Relaxed structures: CaIrO3

In CaIrO3, one O atom in 18 (4-fold site) was replaced by S, Cl or Se. All runs used one cell of 30 atoms, in which the atoms and the lattice relaxed.

CaIrO3 (Cmcm), relaxed in r2SCAN:
{"group": "Cmcm", "cell": {"a": 3.175, "b": 9.759, "c": 7.268}, "sites": [["Ca", "4c", 0, 0.2482, 0.25], ["Ir", "4a", 0, 0, 0], ["O", "4c", 0, 0.075, 0.75], ["O", "8f", 0, 0.3732, 0.549]]}

CaIrO3 (Cmcm), relaxed in PBEsol:
{"group": "Cmcm", "cell": {"a": 3.172, "b": 9.679, "c": 7.243}, "sites": [["Ca", "4c", 0, 0.2478, 0.25], ["Ir", "4a", 0, 0, 0], ["O", "4c", 0, 0.076, 0.75], ["O", "8f", 0, 0.3734, 0.5489]]}

CaIrO3 (Cmcm), relaxed in HSE03:
{"group": "Cmcm", "cell": {"a": 3.171, "b": 9.804, "c": 7.221}, "sites": [["Ca", "4c", 0, 0.2487, 0.25], ["Ir", "4a", 0, 0, 0], ["O", "4c", 0, 0.0756, 0.75], ["O", "8f", 0, 0.3756, 0.5488]]}

CaIrO3 (Cmcm), relaxed in HSE06:
{"group": "Cmcm", "cell": {"a": 3.168, "b": 9.803, "c": 7.216}, "sites": [["Ca", "4c", 0, 0.2487, 0.25], ["Ir", "4a", 0, 0, 0], ["O", "4c", 0, 0.0753, 0.75], ["O", "8f", 0, 0.3755, 0.5488]]}

S substituting for O (4-fold site) in CaIrO3 (Cmcm), 1 in 18, relaxed in r2SCAN:
{"group": "Amm2", "cell": {"a": 7.442, "b": 9.544, "c": 9.916}, "sites": [["Ca", "2a", 0, 0, 0.5896], ["Ca", "2b", 0.5, 0, 0.0851], ["Ca", "4d", 0, 0.1786, 0.0548], ["Ca", "4e", 0.5, 0.1686, 0.5879], ["Ir", "4c", 0.261, 0, 0.3408], ["Ir", "8f", 0.2534, 0.167, 0.8315], ["O", "2b", 0.5, 0, 0.4241], ["O", "4c", 0.1991, 0, 0.952], ["O", "4c", 0.2955, 0, 0.7048], ["O", "4d", 0, 0.1747, 0.7582], ["O", "4e", 0.5, 0.1625, 0.9075], ["O", "8f", 0.2101, 0.1683, 0.4639], ["O", "8f", 0.3126, 0.1667, 0.2135], ["S", "2a", 0, 0, 0.2536]]}

S substituting for O (4-fold site) in CaIrO3 (Cmcm), 1 in 18, relaxed in PBEsol:
{"group": "Amm2", "cell": {"a": 7.415, "b": 9.534, "c": 9.834}, "sites": [["Ca", "2a", 0, 0, 0.5888], ["Ca", "2b", 0.5, 0, 0.0854], ["Ca", "4d", 0, 0.1789, 0.0543], ["Ca", "4e", 0.5, 0.169, 0.5885], ["Ir", "4c", 0.2623, 0, 0.3409], ["Ir", "8f", 0.253, 0.1669, 0.8314], ["O", "2b", 0.5, 0, 0.4266], ["O", "4c", 0.1986, 0, 0.9512], ["O", "4c", 0.2952, 0, 0.705], ["O", "4d", 0, 0.1752, 0.7569], ["O", "4e", 0.5, 0.1619, 0.9087], ["O", "8f", 0.2102, 0.1684, 0.4634], ["O", "8f", 0.3131, 0.1665, 0.2144], ["S", "2a", 0, 0, 0.2512]]}

S substituting for O (4-fold site) in CaIrO3 (Cmcm), 1 in 18, relaxed in HSE06:
{"group": "Amm2", "cell": {"a": 7.39, "b": 9.488, "c": 9.986}, "sites": [["Ca", "2a", 0, 0, 0.593], ["Ca", "2b", 0.5, 0, 0.0863], ["Ca", "4d", 0, 0.1779, 0.0534], ["Ca", "4e", 0.5, 0.1683, 0.5869], ["Ir", "4c", 0.258, 0, 0.3412], ["Ir", "8f", 0.2539, 0.1672, 0.8319], ["O", "2b", 0.5, 0, 0.4218], ["O", "4c", 0.1994, 0, 0.9511], ["O", "4c", 0.294, 0, 0.7068], ["O", "4d", 0, 0.1767, 0.7601], ["O", "4e", 0.5, 0.1632, 0.9049], ["O", "8f", 0.2105, 0.1686, 0.4631], ["O", "8f", 0.3099, 0.1665, 0.2136], ["S", "2a", 0, 0, 0.2556]]}

Cl substituting for O (4-fold site) in CaIrO3 (Cmcm), 1 in 18, relaxed in r2SCAN:
{"group": "Amm2", "cell": {"a": 7.441, "b": 9.58, "c": 9.885}, "sites": [["Ca", "2a", 0, 0, 0.5899], ["Ca", "2b", 0.5, 0, 0.0826], ["Ca", "4d", 0, 0.1813, 0.0549], ["Ca", "4e", 0.5, 0.1703, 0.5905], ["Cl", "2a", 0, 0, 0.2456], ["Ir", "4c", 0.2704, 0, 0.3413], ["Ir", "8f", 0.2525, 0.1668, 0.8318], ["O", "2b", 0.5, 0, 0.4298], ["O", "4c", 0.2001, 0, 0.9537], ["O", "4c", 0.2971, 0, 0.7061], ["O", "4d", 0, 0.1715, 0.7568], ["O", "4e", 0.5, 0.1646, 0.9085], ["O", "8f", 0.208, 0.1675, 0.4618], ["O", "8f", 0.3098, 0.1664, 0.2135]]}

Cl substituting for O (4-fold site) in CaIrO3 (Cmcm), 1 in 18, relaxed in PBEsol:
{"group": "Amm2", "cell": {"a": 7.405, "b": 9.571, "c": 9.808}, "sites": [["Ca", "2a", 0, 0, 0.59], ["Ca", "2b", 0.5, 0, 0.0834], ["Ca", "4d", 0, 0.1817, 0.0543], ["Ca", "4e", 0.5, 0.1705, 0.5905], ["Cl", "2a", 0, 0, 0.2441], ["Ir", "4c", 0.2697, 0, 0.3412], ["Ir", "8f", 0.2524, 0.1668, 0.8319], ["O", "2b", 0.5, 0, 0.4312], ["O", "4c", 0.1995, 0, 0.9531], ["O", "4c", 0.2968, 0, 0.7066], ["O", "4d", 0, 0.1724, 0.7555], ["O", "4e", 0.5, 0.1641, 0.9099], ["O", "8f", 0.2083, 0.1676, 0.4614], ["O", "8f", 0.3097, 0.1663, 0.214]]}

Cl substituting for O (4-fold site) in CaIrO3 (Cmcm), 1 in 18, relaxed in HSE06:
{"group": "Amm2", "cell": {"a": 7.396, "b": 9.54, "c": 9.936}, "sites": [["Ca", "2a", 0, 0, 0.5903], ["Ca", "2b", 0.5, 0, 0.0826], ["Ca", "4d", 0, 0.1815, 0.0548], ["Ca", "4e", 0.5, 0.17, 0.5893], ["Cl", "2a", 0, 0, 0.244], ["Ir", "4c", 0.2703, 0, 0.3416], ["Ir", "8f", 0.2521, 0.1668, 0.8319], ["O", "2b", 0.5, 0, 0.4301], ["O", "4c", 0.202, 0, 0.9525], ["O", "4c", 0.297, 0, 0.7078], ["O", "4d", 0, 0.1702, 0.7585], ["O", "4e", 0.5, 0.1642, 0.9068], ["O", "8f", 0.2076, 0.168, 0.46], ["O", "8f", 0.309, 0.1667, 0.2158]]}

Se substituting for O (4-fold site) in CaIrO3 (Cmcm), 1 in 18, relaxed in r2SCAN:
{"group": "Amm2", "cell": {"a": 7.512, "b": 9.549, "c": 9.998}, "sites": [["Ca", "2a", 0, 0, 0.5946], ["Ca", "2b", 0.5, 0, 0.0842], ["Ca", "4d", 0, 0.1821, 0.043], ["Ca", "4e", 0.5, 0.1698, 0.5902], ["Ir", "4c", 0.2696, 0, 0.344], ["Ir", "8f", 0.2553, 0.1673, 0.8308], ["O", "2b", 0.5, 0, 0.4329], ["O", "4c", 0.1987, 0, 0.948], ["O", "4c", 0.295, 0, 0.7045], ["O", "4d", 0, 0.1786, 0.7572], ["O", "4e", 0.5, 0.1613, 0.9087], ["O", "8f", 0.2128, 0.1685, 0.4642], ["O", "8f", 0.3183, 0.1662, 0.2176], ["Se", "2a", 0, 0, 0.2467]]}

Se substituting for O (4-fold site) in CaIrO3 (Cmcm), 1 in 18, relaxed in PBEsol:
{"group": "Amm2", "cell": {"a": 7.476, "b": 9.539, "c": 9.926}, "sites": [["Ca", "2a", 0, 0, 0.5943], ["Ca", "2b", 0.5, 0, 0.0846], ["Ca", "4d", 0, 0.1824, 0.0423], ["Ca", "4e", 0.5, 0.1703, 0.5909], ["Ir", "4c", 0.2708, 0, 0.344], ["Ir", "8f", 0.2548, 0.1673, 0.8307], ["O", "2b", 0.5, 0, 0.4355], ["O", "4c", 0.1982, 0, 0.9476], ["O", "4c", 0.2945, 0, 0.7049], ["O", "4d", 0, 0.1793, 0.7561], ["O", "4e", 0.5, 0.1609, 0.9098], ["O", "8f", 0.213, 0.1685, 0.4635], ["O", "8f", 0.3186, 0.1659, 0.2183], ["Se", "2a", 0, 0, 0.2444]]}

Se substituting for O (4-fold site) in CaIrO3 (Cmcm), 1 in 18, relaxed in HSE03:
{"group": "Amm2", "cell": {"a": 7.473, "b": 9.495, "c": 10.066}, "sites": [["Ca", "2a", 0, 0, 0.5975], ["Ca", "2b", 0.5, 0, 0.0867], ["Ca", "4d", 0, 0.181, 0.0418], ["Ca", "4e", 0.5, 0.1693, 0.5888], ["Ir", "4c", 0.2666, 0, 0.3447], ["Ir", "8f", 0.256, 0.1673, 0.8312], ["O", "2b", 0.5, 0, 0.43], ["O", "4c", 0.1985, 0, 0.9473], ["O", "4c", 0.2932, 0, 0.7058], ["O", "4d", 0, 0.1804, 0.7601], ["O", "4e", 0.5, 0.1613, 0.9054], ["O", "8f", 0.2134, 0.1693, 0.4636], ["O", "8f", 0.3154, 0.1664, 0.2176], ["Se", "2a", 0, 0, 0.2486]]}

Se substituting for O (4-fold site) in CaIrO3 (Cmcm), 1 in 18, relaxed in HSE06:
{"group": "Amm2", "cell": {"a": 7.463, "b": 9.486, "c": 10.069}, "sites": [["Ca", "2a", 0, 0, 0.5974], ["Ca", "2b", 0.5, 0, 0.0874], ["Ca", "4d", 0, 0.1803, 0.0417], ["Ca", "4e", 0.5, 0.1695, 0.5887], ["Ir", "4c", 0.2661, 0, 0.3446], ["Ir", "8f", 0.2561, 0.1673, 0.8313], ["O", "2b", 0.5, 0, 0.4297], ["O", "4c", 0.1991, 0, 0.9483], ["O", "4c", 0.293, 0, 0.706], ["O", "4d", 0, 0.1801, 0.761], ["O", "4e", 0.5, 0.1612, 0.9044], ["O", "8f", 0.2135, 0.1695, 0.4635], ["O", "8f", 0.3147, 0.1664, 0.2169], ["Se", "2a", 0, 0, 0.2491]]}
